Relaxed structures: BaHgO2

In BaHgO2, every Ba atom was replaced by Ca or Sr. Each began in the structure of BaHgO2, and the atoms and the lattice relaxed within its symmetry.

BaHgO2 (R-3m), relaxed in PBEsol (VASP):
{"group": "R-3m", "cell": {"a": 4.093, "c": 19.311}, "sites": [["Ba", "3b", 0, 0, 0.5], ["Hg", "3a", 0, 0, 0], ["O", "6c", 0, 0, 0.1023]]}

BaHgO2 (R-3m), relaxed in LDA (SIESTA):
{"group": "R-3m", "cell": {"a": 3.973, "c": 19.235}, "sites": [["Ba", "3b", 0, 0, 0.5], ["Hg", "3a", 0, 0, 0], ["O", "6c", 0, 0, 0.1014]]}

CaHgO2 (R-3m), relaxed in PBEsol (VASP):
{"group": "R-3m", "cell": {"a": 3.568, "c": 18.671}, "sites": [["Ca", "3b", 0, 0, 0.5], ["Hg", "3a", 0, 0, 0], ["O", "6c", 0, 0, 0.1059]]}

CaHgO2 (R-3m), relaxed in LDA (SIESTA):
{"group": "R-3m", "cell": {"a": 3.486, "c": 18.474}, "sites": [["Ca", "3b", 0, 0, 0.5], ["Hg", "3a", 0, 0, 0], ["O", "6c", 0, 0, 0.1058]]}

SrHgO2 (R-3m), relaxed in LDA (SIESTA):
{"group": "R-3m", "cell": {"a": 3.706, "c": 18.895}, "sites": [["Hg", "3a", 0, 0, 0], ["O", "6c", 0, 0, 0.1033], ["Sr", "3b", 0, 0, 0.5]]}

SrHgO2 (R-3m), held on the lattice of BaHgO2, relaxed in PBEsol (VASP):
{"group": "R-3m", "cell": {"a": 4.093, "c": 19.311}, "sites": [["Hg", "3a", 0, 0, 0], ["O", "6c", 0, 0, 0.1038], ["Sr", "3b", 0, 0, 0.5]]}

SrHgO2 (R-3m), held on the lattice of BaHgO2, relaxed in LDA (SIESTA):
{"group": "R-3m", "cell": {"a": 3.974, "c": 19.235}, "sites": [["Hg", "3a", 0, 0, 0], ["O", "6c", 0, 0, 0.1034], ["Sr", "3b", 0, 0, 0.5]]}
